Relaxed structures: Ti3Mo2Cu5

In Ti3Mo2Cu5 at 10 GPa, every Mo atom was replaced by Nb or W. Each began in the structure of Ti3Mo2Cu5, and the atoms and the lattice relaxed at 10 GPa within its symmetry.

Ti3Nb2Cu5 (P3m1), at 10 GPa, relaxed in r2SCAN (VASP):
{"group": "P3m1", "cell": {"a": 2.684, "c": 22.153}, "sites": [["Cu", "1b", "1/3", "2/3", 0.0625], ["Cu", "1b", "1/3", "2/3", 0.2358], ["Cu", "1b", "1/3", "2/3", 0.4308], ["Cu", "1c", "2/3", "1/3", 0.1485], ["Cu", "1c", "2/3", "1/3", 0.9754], ["Nb", "1b", "1/3", "2/3", 0.6437], ["Nb", "1c", "2/3", "1/3", 0.7632], ["Ti", "1b", "1/3", "2/3", 0.8781], ["Ti", "1c", "2/3", "1/3", 0.3326], ["Ti", "1c", "2/3", "1/3", 0.5294]]}

Ti3Nb2Cu5 (P3m1), at 10 GPa, relaxed in PBEsol (VASP):
{"group": "P3m1", "cell": {"a": 2.652, "c": 22.151}, "sites": [["Cu", "1b", "1/3", "2/3", 0.0621], ["Cu", "1b", "1/3", "2/3", 0.2364], ["Cu", "1b", "1/3", "2/3", 0.4313], ["Cu", "1c", "2/3", "1/3", 0.1487], ["Cu", "1c", "2/3", "1/3", 0.9745], ["Nb", "1b", "1/3", "2/3", 0.644], ["Nb", "1c", "2/3", "1/3", 0.7628], ["Ti", "1b", "1/3", "2/3", 0.8772], ["Ti", "1c", "2/3", "1/3", 0.3331], ["Ti", "1c", "2/3", "1/3", 0.53]]}

Ti3W2Cu5 (P3m1), at 10 GPa, relaxed in r2SCAN (VASP) (doubtful):
{"group": "P3m1", "cell": {"a": 2.673, "c": 21.846}, "sites": [["Cu", "1b", "1/3", "2/3", 0.06], ["Cu", "1b", "1/3", "2/3", 0.2365], ["Cu", "1b", "1/3", "2/3", 0.435], ["Cu", "1c", "2/3", "1/3", 0.1476], ["Cu", "1c", "2/3", "1/3", 0.9713], ["Ti", "1b", "1/3", "2/3", 0.8726], ["Ti", "1c", "2/3", "1/3", 0.3352], ["Ti", "1c", "2/3", "1/3", 0.5347], ["W", "1b", "1/3", "2/3", 0.6469], ["W", "1c", "2/3", "1/3", 0.7601]]}

Ti3W2Cu5 (P3m1), at 10 GPa, relaxed in PBEsol (VASP):
{"group": "P3m1", "cell": {"a": 2.647, "c": 21.82}, "sites": [["Cu", "1b", "1/3", "2/3", 0.0598], ["Cu", "1b", "1/3", "2/3", 0.237], ["Cu", "1b", "1/3", "2/3", 0.4351], ["Cu", "1c", "2/3", "1/3", 0.1478], ["Cu", "1c", "2/3", "1/3", 0.9707], ["Ti", "1b", "1/3", "2/3", 0.8721], ["Ti", "1c", "2/3", "1/3", 0.3354], ["Ti", "1c", "2/3", "1/3", 0.535], ["W", "1b", "1/3", "2/3", 0.647], ["W", "1c", "2/3", "1/3", 0.7601]]}
